Magnetic moments of MgCoPtO4 (Imma)

The starting structure is that of Mg2PtO4 (Imma), with the Mg on one of its sites replaced by Co.

Method
VASP relaxed the atoms and the lattice in PBE+U, with PBE PAW potentials (O, Mg, Co, Pt), a 520 eV cutoff, Gaussian smearing of 0.05 eV, U = 3.32 eV on Co d and 5×5×5 k-points along the computed cell's own vectors. r2SCAN was run once at that geometry, with no U, from the same starting spins. The spins are collinear and spin–orbit coupling is left out, so no moment has an orbital part. An atom's moment is the part within a sphere round it, so the atoms' moments needn't add up to the cell's. In a test, such moments on V to Ni lay typically 0.2 to 0.4 μB from measured ordered moments. In a test, a search of spin orders like the one below ended with antiparallel spins for three in four known antiferromagnets, and with parallel ones for seven in eight ferromagnets.

Computing times, on virtual CPUs of a shared server
Method | k-points | Work | Runs | Total CPU time
PBE+U (VASP) | 5×5×5 | 1 cell of 14 atoms, relaxed | 7 | 1.7 h
r2SCAN (VASP) | 5×5×5 | 1 cell of 14 atoms, fixed geometry | 1 | 14 min
A total includes any relaxation, mostly from another method's geometry, and further runs for band edges, spin states, other properties or references, whose cells and meshes can differ.

The PBE+U formation energy is against the pure elements, each relaxed by the same method but with no U on Co. It includes the fitted corrections of Wang et al. (2021) that the Materials Project uses: −0.687 eV for each O and −1.638 eV for each Co. In a test on known compounds, such values lay typically 0.05 eV per atom from measured enthalpies, and over 0.18 in one case of ten. It doesn't show whether the crystal is stable against other compounds.

Structure
The crystal is orthorhombic (Imma). Its 14-atom cell in JSON:
{"lattice_angstrom": [[-2.9945, 3.0794, 4.3088], [2.9945, -3.0794, 4.3088], [2.9945, 3.0794, -4.3088]], "species": ["O", "O", "O", "O", "O", "O", "O", "O", "Mg", "Mg", "Co", "Co", "Pt", "Pt"], "fractional": [[0.2466, 0.2695, 0.523], [0.2466, 0.7236, 0.977], [0.2426, 0.2626, 0.98], [0.7826, 0.2626, 0.52], [0.2174, 0.7374, 0.48], [0.7534, 0.2764, 0.023], [0.7574, 0.7374, 0.02], [0.7534, 0.7305, 0.477], [0.0, 0.0, 0.5], [0.0, 0.5, 0.0], [0.6072, 0.8572, 0.75], [0.3928, 0.1428, 0.25], [0.5, 0.5, 0.0], [0.0, 0.5, 0.5]]}

Spin moments in μB, in the same order of atoms:
PBE+U: −0.02 −0.02 −0.04 −0.04 0.04 0.02 0.04 0.02 0.00 0.00 2.68 −2.68 0.00 0.00
r2SCAN: −0.03 −0.03 −0.06 −0.06 0.06 0.03 0.06 0.03 0.00 0.00 2.62 −2.62 0.00 0.00

Results
Net spin moment of the 14-atom cell: PBE+U gives 0.00 μB, r2SCAN gives 0.00 μB
Formation energy: PBE+U gives −1.727 eV/atom
Volume: PBE+U gives 11.35 Å³ per atom

In PBE+U the state given has antiparallel spins that cancel, and a gap at the computed k-points. Its spins started with sizes of 4 μB on Co. The crystal was first relaxed from a start with parallel spins, and two other patterns of signs were then tried at that geometry. The lower lay 8 meV per atom of Co below the first state, so it was relaxed in its turn and is the one given. The first had parallel spins, with a net moment of 6.00 μB for this cell. So small a difference leaves the true order open. The relaxation kept the symmetry of the atoms and their starting spins. Any distortions of under 0.02 Å were then averaged out.